Computed properties of Al2B5N7 (R3m)

The starting structure is that of BN (F-43m), with 2/7 of the B replaced by Al in one ordered arrangement.

Method
Structure relaxed by r2SCAN in our DFT code. Relaxed separately: PBEsol (our DFT code) and the machine-learned potential PET-OMat-S.

Computing times, on virtual CPUs of a shared AMD EPYC server
Method | k-points | One run
r2SCAN (our DFT code) | 11×11×11 | 1.8 min on 1 CPU
r2SCAN (VASP) | 11×11×11 | not given
PBEsol (our DFT code) | 11×11×11 | 66 s on 1 CPU
r2SCAN+D4 (our DFT code) | 11×11×11 | 68 s on 1 CPU
TASK (VASP) | 11×11×11 | not given
HSE06 (our DFT code) | 6×6×6 | 60 s on 2 CPUs
DD-PBE0 (VASP) | 6×6×6 | not given
PET-OMat-S | n/a | under 1 s on 1 CPU
One run is the wall time to compute the 14-atom cell from scratch, at fixed geometry with those k-points, plus any analysis of its bands, orbitals and charges, which differs between methods. One run of DD-PBE0 (VASP) leaves out the run for its permittivity.

The hardness isn't simulated, but is estimated as 0.151 times the shear modulus, by Teter's empirical rule. In tests on known covalent crystals, that was typically within 20% of the measured hardness, and at times 50% off. It leaves out the hardening of real samples by alloying, dopants and other defects.

Structure
Trigonal, R3m (No. 160, hexagonal axes), with a = 2.721 Å, c = 46.858 Å
B 3a (0, 0, 0.9957), 3a (0, 0, 0.4295), 3a (0, 0, 0.1404), 3a (0, 0, 0.5742), 3a (0, 0, 0.2850)
N 3a (0, 0, 0.6736), 3a (0, 0, 0.3970), 3a (0, 0, 0.1076), 3a (0, 0, 0.8182), 3a (0, 0, 0.5417), 3a (0, 0, 0.2522), 3a (0, 0, 0.9629)
Al 3a (0, 0, 0.7137), 3a (0, 0, 0.8583)

Al has 4 N at 1.76 to 1.88 Å; B has 4 N at 1.52 to 1.66 Å.

Properties
Property | r2SCAN | PBEsol | PET-OMat-S
Formation energy (eV/atom) | −1.081 | −1.063 | −1.008
Bulk modulus (GPa) | n/a | 297 | 284
Vickers hardness estimate (GPa) | n/a | 31.1 | 32.6
Shear modulus (GPa) | n/a | 206 | 216

Stability
At 0 K, PBEsol finds no imaginary vibration at the zone centre.